La2GaTe (P4/mmm)

The starting structure is a calculated one from the Open Quantum Materials Database.

The geometry is from r2SCAN (our DFT code, 500 eV cutoff) under symmetry constraints. Values from the hybrid HSE06 (our DFT code) follow a separate relaxation.

Computing times, on virtual CPUs of a shared AMD EPYC server
Method | k-points | One run
r2SCAN (our DFT code) | 8×8×6 | 24 s on 1 CPU
r2SCAN (VASP) | 8×8×6 | not given
r2SCAN+rVV10 (our DFT code) | 8×8×6 | 51 s on 2 CPUs
TM (VASP) | 8×8×6 | not given
HSE06 (our DFT code) | 7×7×5 | 24 s on 4 CPUs
HISS (our DFT code) | 7×7×5 | 28 s on 4 CPUs
One run is the wall time to compute the 4-atom cell from scratch, at fixed geometry with those k-points, plus any analysis of its bands, orbitals and charges, which differs between methods.

The plasma energy is the unscreened one, from the bands' slopes on the Fermi surface, which was sampled on a fine grid of its own, and not on the k-mesh. It is not the plasmon's energy, which is shifted by transitions between bands. Among metals that have been measured, Drude fits to optical data mostly come within 10% of such values for simple and noble metals. They are up to about 40% lower for transition metals and their compounds, and lower still for strongly correlated ones. The mean over directions is a root mean square. The product ρλ of resistivity and mean free path follows from the Fermi surface alone, which was sampled on a fine grid of its own, and not on the k-mesh. It assumes one mean free path λ for all electrons, and gives neither ρ nor λ by itself. The smaller it is, the less resistivity a thin film's or wire's surfaces add. As a guide to real films it is rough: among metals that have been measured, fits to resistivity against thickness match it for some, and are larger for most, at times tenfold. The mean over directions is a harmonic one. HSE06 tends to make a metal's bands too wide and its moments too large, so a GGA is often nearer to measurement.

The crystal is tetragonal (P4/mmm). Its primitive cell in JSON:
{"lattice_angstrom": [[4.535, 0.0, 0.0], [0.0, 4.535, 0.0], [0.0, 0.0, 6.4033]], "species": ["Ga", "Te", "La", "La"], "fractional": [[0.0, 0.0, 0.5], [0.5, 0.5, 0.0], [0.0, 0.0, 0.0], [0.5, 0.5, 0.5]]}

At 0 K, PBEsol in our DFT code finds an imaginary vibration in a supercell of 576 atoms, which may only come from too few k-points.

Formation energy (eV/atom): r2SCAN gives −1.183, HSE06 gives −1.171
Volume per atom (Å³): r2SCAN gives 32.92, HSE06 gives 32.59
Drude plasma energy (mean over directions), in eV: r2SCAN gives 3.11
Resistivity times mean free path, ρλ (mean over directions), in 10⁻¹⁶ Ω m²: r2SCAN gives 21.4

It has no band gap in r2SCAN, and the states at the Fermi level are mainly La d and Ga p. It has none in HSE06 or HISS either.